ScB7N8 (P-6m2)

ScB7N8 was built from AlB7N8 (P-6m2; itself made from BN by substitution) by replacing Al by Sc.

Method
PBE+D3(BJ): plane-wave DFT (VASP), gave the structure

Computing times, on virtual CPUs of a shared server
Method | k-points | One run
PBE+D3(BJ) (VASP) | 14×14×1 | 3.1 min on 1 CPU
r2SCAN+rVV10 (VASP) | 14×14×1 | 20 min on 2 CPUs
One run is the wall time to compute the 16-atom cell from scratch, at fixed geometry with those k-points, plus any analysis of its bands, orbitals and charges, which differs between methods.

A machine-learned potential finds that this structure, once disturbed, distorts and gains at least 817 meV per atom. The density of states is a broadened average over interpolated bands, and can be 20% or more from the value at the Fermi level itself.

Properties
Method | Formation energy (eV/atom) | Volume per atom (Å³) | Density of states within 0.4 eV of E_F (states/eV per atom)
PBE+D3(BJ) | −0.317 | 9.89 | 0.09

It has no band gap in PBE+D3(BJ), and the states at the Fermi level are mainly B p and N p. The tight-binding model GFN1-xTB has no result, as it failed a test of convergence.

Structure
The crystal is hexagonal (P-6m2). Its primitive cell in POSCAR format:
ScB7N8
1.0
2.6885 0 0
-1.3443 2.3283 0
0 0 25.2681
B N Sc
7 8 1
Direct
0 0 0
0 0 0.8662
0 0 0.2662
0 0 0.1338
0 0 0.3859
0 0 0.7338
0 0 0.6141
0.6667 0.3333 0.8662
0.3333 0.6667 0
0.6667 0.3333 0.1338
0.3333 0.6667 0.2661
0.6667 0.3333 0.3877
0.3333 0.6667 0.5
0.6667 0.3333 0.6123
0.3333 0.6667 0.7339
0 0 0.5